Relaxed structures: Sr3SnO

In Sr3SnO, one Sn atom in 7 was replaced by Si, Ge or As. All runs used one cell of 35 atoms, in which the atoms and the lattice relaxed.

Si substituting for Sn in Sr3SnO (Pm-3m), 1 in 7, relaxed in r2SCAN:
{"group": "R-3", "cell": {"a": 19.198, "c": 8.888}, "sites": [["O", "3b", 0, 0, 0.5], ["O", "18f", 0.0475, 0.2374, 0.1661], ["Si", "3a", 0, 0, 0], ["Sn", "18f", 0.0476, 0.2379, 0.6665], ["Sr", "9e", 0, 0.5, 0], ["Sr", "18f", 0.0235, 0.118, 0.3312], ["Sr", "18f", 0.0236, 0.6185, 0.3346], ["Sr", "18f", 0.0705, 0.8586, 0.0004]]}

Si substituting for Sn in Sr3SnO (Pm-3m), 1 in 7, relaxed in PBEsol:
{"group": "R-3", "cell": {"a": 18.997, "c": 8.795}, "sites": [["O", "3b", 0, 0, 0.5], ["O", "18f", 0.0475, 0.2375, 0.1661], ["Si", "3a", 0, 0, 0], ["Sn", "18f", 0.0476, 0.238, 0.6664], ["Sr", "9e", 0, 0.5, 0], ["Sr", "18f", 0.0235, 0.118, 0.3311], ["Sr", "18f", 0.0236, 0.6185, 0.3346], ["Sr", "18f", 0.0705, 0.8586, 0.0004]]}

Si substituting for Sn in Sr3SnO (Pm-3m), 1 in 7, relaxed in r2SCAN+rVV10:
{"group": "R-3", "cell": {"a": 19.108, "c": 8.846}, "sites": [["O", "3b", 0, 0, 0.5], ["O", "18f", 0.0475, 0.2375, 0.1662], ["Si", "3a", 0, 0, 0], ["Sn", "18f", 0.0476, 0.2379, 0.6665], ["Sr", "9e", 0, 0.5, 0], ["Sr", "18f", 0.0235, 0.118, 0.3311], ["Sr", "18f", 0.0236, 0.6185, 0.3345], ["Sr", "18f", 0.0705, 0.8586, 0.0004]]}

Ge substituting for Sn in Sr3SnO (Pm-3m), 1 in 7, relaxed in r2SCAN:
{"group": "R-3", "cell": {"a": 19.203, "c": 8.89}, "sites": [["Ge", "3a", 0, 0, 0], ["O", "3b", 0, 0, 0.5], ["O", "18f", 0.0475, 0.2375, 0.1662], ["Sn", "18f", 0.0476, 0.2379, 0.6665], ["Sr", "9e", 0, 0.5, 0], ["Sr", "18f", 0.0235, 0.1181, 0.3314], ["Sr", "18f", 0.0236, 0.6185, 0.3345], ["Sr", "18f", 0.0706, 0.8584, 0.0004]]}

Ge substituting for Sn in Sr3SnO (Pm-3m), 1 in 7, relaxed in PBEsol:
{"group": "R-3", "cell": {"a": 19.005, "c": 8.799}, "sites": [["Ge", "3a", 0, 0, 0], ["O", "3b", 0, 0, 0.5], ["O", "18f", 0.0475, 0.2375, 0.1662], ["Sn", "18f", 0.0476, 0.238, 0.6664], ["Sr", "9e", 0, 0.5, 0], ["Sr", "18f", 0.0236, 0.1182, 0.3314], ["Sr", "18f", 0.0236, 0.6186, 0.3344], ["Sr", "18f", 0.0707, 0.8584, 0.0004]]}

Ge substituting for Sn in Sr3SnO (Pm-3m), 1 in 7, relaxed in r2SCAN+rVV10:
{"group": "R-3", "cell": {"a": 19.113, "c": 8.848}, "sites": [["Ge", "3a", 0, 0, 0], ["O", "3b", 0, 0, 0.5], ["O", "18f", 0.0475, 0.2375, 0.1662], ["Sn", "18f", 0.0476, 0.238, 0.6665], ["Sr", "9e", 0, 0.5, 0], ["Sr", "18f", 0.0236, 0.1181, 0.3313], ["Sr", "18f", 0.0237, 0.6186, 0.3344], ["Sr", "18f", 0.0706, 0.8584, 0.0004]]}

As substituting for Sn in Sr3SnO (Pm-3m), 1 in 7, relaxed in r2SCAN:
{"group": "R-3", "cell": {"a": 19.177, "c": 8.878}, "sites": [["As", "3a", 0, 0, 0], ["O", "3b", 0, 0, 0.5], ["O", "18f", 0.0473, 0.2367, 0.1659], ["Sn", "18f", 0.0474, 0.2371, 0.6679], ["Sr", "9e", 0, 0.5, 0], ["Sr", "18f", 0.0238, 0.6189, 0.3333], ["Sr", "18f", 0.0239, 0.1191, 0.3332], ["Sr", "18f", 0.0715, 0.8573, 0.9998]]}

As substituting for Sn in Sr3SnO (Pm-3m), 1 in 7, relaxed in PBEsol:
{"group": "R-3", "cell": {"a": 18.984, "c": 8.787}, "sites": [["As", "3a", 0, 0, 0], ["O", "3b", 0, 0, 0.5], ["O", "18f", 0.0473, 0.2368, 0.1659], ["Sn", "18f", 0.0475, 0.2373, 0.6676], ["Sr", "9e", 0, 0.5, 0], ["Sr", "18f", 0.0238, 0.6189, 0.3334], ["Sr", "18f", 0.0239, 0.119, 0.333], ["Sr", "18f", 0.0714, 0.8574, 0.9998]]}

As substituting for Sn in Sr3SnO (Pm-3m), 1 in 7, relaxed in r2SCAN+rVV10:
{"group": "R-3", "cell": {"a": 19.086, "c": 8.836}, "sites": [["As", "3a", 0, 0, 0], ["O", "3b", 0, 0, 0.5], ["O", "18f", 0.0473, 0.2367, 0.1659], ["Sn", "18f", 0.0474, 0.2371, 0.6678], ["Sr", "9e", 0, 0.5, 0], ["Sr", "18f", 0.0238, 0.619, 0.3333], ["Sr", "18f", 0.0239, 0.119, 0.3331], ["Sr", "18f", 0.0714, 0.8574, 0.9997]]}
